Monoclinic HfZr5C3N3 from first principles

HfZr5C3N3 was derived from HfTi5C3N3 (Cm; itself made from TiN by substitution) by replacing Ti by Zr.

Method
We optimised the atoms and lattice with plane-wave r2SCAN in VASP, keeping the symmetry. For comparison we relaxed it with PBEsol (VASP) and the machine-learned potential PET-OMAD-S.

Computing times, on virtual CPUs of a shared Intel Xeon server
Method | k-points | One run
r2SCAN (VASP) | 10×5×10 | 3.1 min on 8 CPUs
PBEsol (VASP) | 10×5×10 | 2.2 min on 8 CPUs
SCAN (VASP) | 10×5×10 | 4.5 min on 8 CPUs
PET-OMAD-S | n/a | under 1 s on 1 CPU
One run is the wall time to compute the 12-atom cell from scratch, at fixed geometry with those k-points, plus any analysis of its bands, orbitals and charges, which differs between methods.

The formation energy's elemental references include diamond-cubic C. The density of states is a broadened average over interpolated bands, and can be 20% or more from the value at the Fermi level itself.

Structure
The crystal is monoclinic (Cm). Its primitive cell in POSCAR format:
HfZr5C3N3
1.0
-3.2809 0 0
0 -6.5738 -0.0018
1.6405 1.6431 6.9465
C N Zr Hf
3 3 5 1
Direct
0.1672 0.0836 0.3344
0.8319 0.9153 0.6638
0.5007 0.7466 0.0014
0.1656 0.5835 0.3311
0.8332 0.4166 0.6663
0.5015 0.2549 0.0029
0.0001 0.998 0.0001
0.0001 0.5039 0.0002
0.6668 0.3288 0.3336
0.333 0.1626 0.666
0.3335 0.6705 0.667
0.6665 0.8357 0.333

Properties
Formation energy (eV/atom): r2SCAN gives −1.600, PBEsol gives −1.507, PET-OMAD-S gives −1.523
Volume per atom (Å³): r2SCAN gives 12.48, PBEsol gives 12.21, PET-OMAD-S gives 12.18
Bulk modulus (GPa): PET-OMAD-S gives 232
Density of states within 0.4 eV of E_F (states/eV per atom): r2SCAN gives 0.23, PBEsol gives 0.24

It has no band gap in r2SCAN, and the states at the Fermi level are mainly Zr d.

Stability
At 0 K, PET-OMAD-S finds no imaginary vibration in a supercell of 24 atoms.